Relaxed structures: Zr2Sn3Se10

Sheets with different numbers of layers were taken from layered Zr2Sn3Se10, stacked as in the bulk. Each sheet stands free in vacuum, and its atoms and in-plane lattice relaxed.

Zr2Sn3Se10 (C2/m), relaxed in HSE06+D3 (VASP):
{"group": "C2/m", "cell": {"a": 23.378, "b": 3.793, "c": 9.24, "beta": 103.65}, "sites": [["Se", "4i", 0.0189, 0, 0.7225], ["Se", "4i", 0.0831, 0.5, 0.0833], ["Se", "4i", 0.115, 0.5, 0.5145], ["Se", "4i", 0.1844, 0, 0.8751], ["Se", "4i", 0.2206, 0, 0.3184], ["Sn", "2a", 0, 0, 0], ["Sn", "4i", 0.102, 0.5, 0.806], ["Zr", "4i", 0.1969, 0, 0.5839]]}

Zr2Sn3Se10 (C2/m), relaxed in rVV10 (our DFT code):
{"group": "C2/m", "cell": {"a": 23.477, "b": 3.88, "c": 9.248, "beta": 106.87}, "sites": [["Se", "4i", 0.0163, 0, 0.7126], ["Se", "4i", 0.0872, 0.5, 0.0944], ["Se", "4i", 0.1134, 0.5, 0.5038], ["Se", "4i", 0.1897, 0, 0.8809], ["Se", "4i", 0.218, 0, 0.3118], ["Sn", "2a", 0, 0, 0], ["Sn", "4i", 0.1032, 0.5, 0.809], ["Zr", "4i", 0.1967, 0, 0.5797]]}

A sheet of Zr2Sn3Se10 (C2/m), 1 layer, relaxed in HSE06+D3 (VASP):
15
Lattice="16.6375 -0.0021 0 -0.4322 3.7698 0 0 0 16.3088" pbc="T T F"
Se 10.944 1.255 6.489
Se 4.432 0.508 6.641
Se 0.861 2.008 6.576
Se 7.325 2.749 6.644
Se 13.999 3.515 6.607
Zr 9.59 3.009 7.967
Sn 3.064 2.261 8.118
Sn 0 0 8.154
Sn 13.142 1.507 8.191
Zr 6.616 0.758 8.342
Se 2.206 0.253 9.702
Se 8.881 1.018 9.665
Se 15.344 1.759 9.733
Se 11.773 3.259 9.668
Se 5.262 2.513 9.819

A sheet of Zr2Sn3Se10 (C2/m), 1 layer, relaxed in rVV10 (our DFT code):
15
Lattice="16.9468 -0.0062 0 -0.4412 3.8477 0 0 0 16.3088" pbc="T T F"
Se 11.109 1.274 6.417
Se 0.882 2.05 6.52
Se 4.58 0.525 6.632
Se 7.413 2.799 6.646
Se 14.251 3.583 6.555
Zr 9.739 3.066 7.881
Sn 3.13 2.308 8.107
Sn 0 0 8.154
Sn 13.376 1.534 8.202
Zr 6.767 0.776 8.428
Se 9.093 1.042 9.663
Se 11.925 3.316 9.677
Se 2.254 0.258 9.753
Se 15.623 1.791 9.789
Se 5.397 2.568 9.892

A sheet of Zr2Sn3Se10 (C2/m), 1 layer, relaxed in r2SCAN+D3(BJ) (our DFT code):
15
Lattice="16.6683 -0.0081 0 -0.4344 3.7885 0 0 0 16.3088" pbc="T T F"
Se 10.962 1.257 6.49
Se 4.441 0.509 6.636
Se 0.865 2.018 6.569
Se 7.342 2.761 6.643
Se 14.026 3.527 6.594
Zr 9.607 3.021 7.967
Sn 3.069 2.271 8.123
Sn 0 0 8.154
Sn 13.165 1.509 8.186
Zr 6.627 0.76 8.341
Se 2.208 0.253 9.715
Se 8.892 1.02 9.666
Se 15.369 1.762 9.74
Se 11.793 3.271 9.673
Se 5.272 2.524 9.819

A sheet of Zr2Sn3Se10 (C2/m), 2 layers, relaxed in HSE06+D3 (VASP):
30
Lattice="16.6347 -0.002 0 -0.4321 3.7687 0 0 0 22.4481" pbc="T T F"
Se 10.967 1.258 6.388
Se 4.455 0.511 6.498
Se 0.874 2.01 6.45
Se 7.366 2.754 6.511
Se 14.016 3.516 6.498
Zr 9.612 3.012 7.87
Sn 0.023 0.003 8.036
Sn 3.087 2.263 7.976
Sn 13.158 1.509 8.081
Zr 6.64 0.762 8.196
Se 2.241 0.257 9.564
Se 8.887 1.019 9.551
Se 15.367 1.762 9.616
Se 11.796 3.262 9.565
Se 5.289 2.516 9.673
Se 0.99 2.022 12.775
Se 7.546 2.774 12.832
Se 4.47 0.512 12.884
Se 11.117 1.274 12.883
Se 14.027 3.517 12.897
Zr 0.071 0.007 14.252
Sn 6.687 0.766 14.412
Sn 9.755 3.028 14.367
Sn 3.192 2.275 14.472
Zr 13.301 1.524 14.578
Se 8.897 1.02 15.95
Se 15.547 1.782 15.937
Se 2.255 0.258 15.95
Se 5.404 2.528 15.998
Se 11.946 3.279 16.06

A sheet of Zr2Sn3Se10 (C2/m), 2 layers, relaxed in rVV10 (our DFT code):
30
Lattice="16.9826 -0.0047 0 -0.4418 3.8531 0 0 0 22.4481" pbc="T T F"
Se 11.157 1.28 6.446
Se 0.869 2.053 6.517
Se 4.589 0.528 6.569
Se 7.491 2.812 6.587
Se 14.291 3.592 6.582
Zr 9.782 3.075 7.91
Sn 3.146 2.314 8.06
Sn 0.012 0.003 8.171
Sn 13.415 1.54 8.226
Zr 6.798 0.781 8.327
Se 2.308 0.266 9.729
Se 9.082 1.043 9.655
Se 11.963 3.325 9.714
Se 15.67 1.798 9.811
Se 5.448 2.578 9.815
Se 0.961 2.061 12.633
Se 7.722 2.836 12.638
Se 4.543 0.52 12.719
Se 11.429 1.309 12.734
Se 14.31 3.591 12.793
Zr 0.053 0.005 14.122
Sn 9.977 3.094 14.222
Sn 6.839 0.783 14.277
Sn 3.263 2.324 14.388
Zr 13.609 1.559 14.538
Se 2.262 0.258 15.879
Se 9.101 1.042 15.866
Se 15.901 1.822 15.861
Se 5.54 2.586 15.931
Se 12.235 3.353 16.002

A sheet of Zr2Sn3Se10 (C2/m), 2 layers, relaxed in r2SCAN+D3(BJ) (our DFT code):
30
Lattice="16.6664 -0.0082 0 -0.4343 3.788 0 0 0 22.4481" pbc="T T F"
Se 10.991 1.261 6.471
Se 0.872 2.02 6.519
Se 4.462 0.513 6.555
Se 7.395 2.768 6.574
Se 14.045 3.53 6.571
Sn 3.093 2.275 8.046
Zr 9.634 3.025 7.954
Sn 0.025 0.004 8.119
Sn 13.183 1.513 8.161
Zr 6.653 0.764 8.252
Se 2.252 0.259 9.65
Se 8.891 1.021 9.627
Se 15.396 1.766 9.71
Se 5.305 2.528 9.733
Se 11.817 3.275 9.658
Se 0.984 2.03 12.715
Se 7.56 2.784 12.739
Se 4.471 0.511 12.798
Se 11.139 1.276 12.79
Se 14.064 3.53 12.821
Zr 0.07 0.007 14.197
Sn 6.699 0.767 14.33
Sn 9.773 3.038 14.287
Sn 3.196 2.284 14.402
Zr 13.322 1.526 14.494
Se 2.261 0.258 15.893
Se 8.91 1.02 15.877
Se 15.561 1.783 15.874
Se 5.417 2.538 15.929
Se 11.964 3.289 15.977
